Relaxed structures: Sn3GeSi3

In Sn3GeSi3, every Si atom was replaced by C or Pb. Each began in the structure of Sn3GeSi3, and the atoms and the lattice relaxed within its symmetry.

Sn3GeSi3 (Cm), relaxed in LDA (CP2K):
{"group": "Cm", "cell": {"a": 13.623, "b": 4.141, "c": 12.486, "beta": 95.69}, "sites": [["Ge", "2a", 0.351, 0, 0.9467], ["Ge", "2a", 0.4256, 0.5, 0.1916], ["Si", "2a", 0.1148, 0.5, 0.6877], ["Si", "2a", 0.1404, 0.5, 0.0699], ["Si", "2a", 0.1799, 0, 0.982], ["Si", "2a", 0.2548, 0.5, 0.2248], ["Si", "2a", 0.2766, 0.5, 0.6509], ["Si", "2a", 0.4692, 0, 0.1025], ["Sn", "2a", 0.0069, 0.5, 0.5099], ["Sn", "2a", 0.0308, 0, 0.3766], ["Sn", "2a", 0.0798, 0, 0.7967], ["Sn", "2a", 0.2235, 0, 0.3355], ["Sn", "2a", 0.3137, 0, 0.5439], ["Sn", "2a", 0.3829, 0.5, 0.8312]]}

Sn3GePb3 (Cm), relaxed in PBEsol (GPAW):
{"group": "Cm", "cell": {"a": 15.392, "b": 4.625, "c": 13.96, "beta": 96.09}, "sites": [["Ge", "2a", 0.3604, 0, 0.9312], ["Ge", "2a", 0.43, 0.5, 0.2121], ["Pb", "2a", 0.1, 0.5, 0.6696], ["Pb", "2a", 0.1435, 0.5, 0.0734], ["Pb", "2a", 0.1869, 0, 0.9568], ["Pb", "2a", 0.2608, 0.5, 0.2548], ["Pb", "2a", 0.2901, 0.5, 0.6536], ["Pb", "2a", 0.4561, 0, 0.1096], ["Sn", "2a", 0.0314, 0, 0.3792], ["Sn", "2a", 0.0663, 0, 0.7835], ["Sn", "2a", 0.2137, 0, 0.3623], ["Sn", "2a", 0.3219, 0, 0.5386], ["Sn", "2a", 0.3949, 0.5, 0.8402], ["Sn", "2a", 0.4939, 0, 0.4852]]}

Sn3GePb3 (Cm), relaxed in LDA (CP2K):
{"group": "Cm", "cell": {"a": 15.049, "b": 4.53, "c": 13.628, "beta": 95.87}, "sites": [["Ge", "2a", 0.3597, 0, 0.932], ["Ge", "2a", 0.4297, 0.5, 0.2115], ["Pb", "2a", 0.101, 0.5, 0.6717], ["Pb", "2a", 0.1437, 0.5, 0.0726], ["Pb", "2a", 0.1861, 0, 0.9589], ["Pb", "2a", 0.2595, 0.5, 0.2527], ["Pb", "2a", 0.2888, 0.5, 0.6522], ["Pb", "2a", 0.4576, 0, 0.109], ["Sn", "2a", 0.0318, 0, 0.38], ["Sn", "2a", 0.0673, 0, 0.7848], ["Sn", "2a", 0.2144, 0, 0.3604], ["Sn", "2a", 0.3215, 0, 0.5385], ["Sn", "2a", 0.3937, 0.5, 0.838], ["Sn", "2a", 0.4953, 0, 0.4877]]}
